Crystal record: Pt3SnSeS7 (Cm)

The starting structure is that of PtS2 (P-3m1), with 1/8 of the S replaced by Se and 1/4 of the Pt replaced by Sn in one ordered arrangement.

How was it computed?
The geometry is from r2SCAN+D3(BJ) (our DFT code, 500 eV cutoff) under symmetry constraints. Values from rVV10 (our DFT code) and the machine-learned potential PET-OMat-S+D3(BJ) follow a separate relaxation.

Computing times, on virtual CPUs of a shared AMD EPYC server
Method | k-points | One run
r2SCAN+D3(BJ) (our DFT code) | 7×4×7 | 3.2 min on 1 CPU
r2SCAN+D3(BJ) (VASP) | 7×4×7 | not given
rVV10 (our DFT code) | 7×4×7 | 2.4 min on 1 CPU
r2SCAN (our DFT code) | 7×4×7 | 2.2 min on 1 CPU
TASK (VASP) | 7×4×7 | not given
HISS (our DFT code) | 4×3×4 | 86 s on 2 CPUs
HSE06+D3(BJ) (our DFT code) | 4×2×4 | 94 s on 2 CPUs
HSE06+D3(BJ) (VASP) | 4×3×4 | not given
PET-OMat-S+D3(BJ) | n/a | under 1 s on 1 CPU
One run is the wall time to compute the 12-atom cell from scratch, at fixed geometry with those k-points, plus any analysis of its bands, orbitals and charges, which differs between methods. Semilocal runs correct the energies, forces and stresses of HSE06+D3(BJ) (our DFT code) for a coarse k-mesh, and a single run's time leaves them out.

The formation energy's elemental references include the S8 molecule.

Where are the atoms?
The crystal is monoclinic (Cm). Its primitive cell in POSCAR format:
Pt3SnSeS7
1.0
0 3.5929 0
-1.6092 0 6.0002
11.2523 -1.7964 -0.0699
S Se Sn Pt
7 1 1 3
Direct
0.6819 0.9957 0.3638
0.0564 0.7222 0.1127
0.1886 0.5399 0.3771
0.5575 0.2269 0.115
0.4465 0.7875 0.8931
0.9454 0.2824 0.8907
0.3074 0.9515 0.6147
0.819 0.4973 0.638
0.2464 0.2404 0.4928
0.0021 0.0055 0.0043
0.5009 0.5041 0.0017
0.748 0.7467 0.496

Sn has 4 S at 2.53 to 2.55 and 2 Se at 2.66 Å.

What does the calculation predict?
Formation energy (eV/atom): r2SCAN+D3(BJ) gives −0.520, rVV10 gives −0.453, PET-OMat-S+D3(BJ) gives −0.474
Bulk modulus (GPa): rVV10 gives 47, PET-OMat-S+D3(BJ) gives 57
Shear modulus (GPa): rVV10 gives 29, PET-OMat-S+D3(BJ) gives 36

What is known of its stability?
At 0 K, rVV10 finds no imaginary vibration at the zone centre.